Triclinic LiAg3Cd2Ge2Se6Te2 from first principles

This crystal was built from Cu2CdGeSe3Te (Cm) by replacing Cu by Li, then replacing 75% of the Li by Ag in an ordered pattern.

How was it computed?
The geometry is from HSE06 (VASP, 520 eV cutoff). Values from r2SCAN (VASP) follow a separate relaxation.

Computing times, on virtual CPUs of a shared AMD EPYC server
Method | k-points | One run
HSE06 (VASP) | 2×2×2 | 7.6 min on 16 CPUs
r2SCAN (VASP) | 4×4×3 | 5.8 min on 8 CPUs
mBEEF (VASP) | 4×4×3 | 7.1 min on 8 CPUs
G0W0@r2SCAN (VASP) | 2×2×2 | 48 min on 16 CPUs
One run is the wall time to compute the 16-atom cell from scratch, at fixed geometry with those k-points, plus any analysis of its bands, orbitals and charges, which differs between methods. Semilocal runs correct the energies, forces and stresses of HSE06 (VASP) for a coarse k-mesh, and a single run's time leaves them out.

Spin-orbit coupling is left out of the properties listed below, though the crystal holds Te. The HSE06 k-mesh is coarse, which can put its gap about 0.1 eV off.

What does the calculation predict?
Method | Band gap (eV) | Formation energy (eV/atom) | Volume per atom (Å³)
HSE06 | 0.95 | −0.476 | 27.53
r2SCAN | 0.36 | −0.445 | 27.34

In HSE06 the valence edge is mainly Se p, Te p and Ag d. Local-orbital WC in the program SIESTA disagrees on the band gap, giving 0.00 eV. PBEsol in the program Quantum ESPRESSO disagrees on the band gap, giving 0.00 eV.

What is known of its stability?
At 0 K, the machine-learned potential PET-OMat-S finds no imaginary vibration at the zone centre.

Where are the atoms?
The crystal is triclinic, P1 (No. 1), with a = 7.439 Å, b = 7.534 Å, c = 8.390 Å, α = 89.8°, β = 89.8°, γ = 69.5°. Its sites are Ag (0.509, 0.503, 0.736), (0.996, 0.992, 0.235), (0.001, 0.995, 0.766); Li (0.499, 0.496, 0.275); Ge (0.496, 0.020, 0.000), (0.001, 0.517, 0.498); Se (0.156, 0.128, 0.001), (0.661, 0.625, 0.491), (0.134, 0.621, 0.273), (0.621, 0.127, 0.771), (0.125, 0.624, 0.726), (0.618, 0.138, 0.223); Cd (0.009, 0.507, 0.001), (0.514, 0.005, 0.496); Te (0.602, 0.655, 0.010), (0.107, 0.151, 0.498).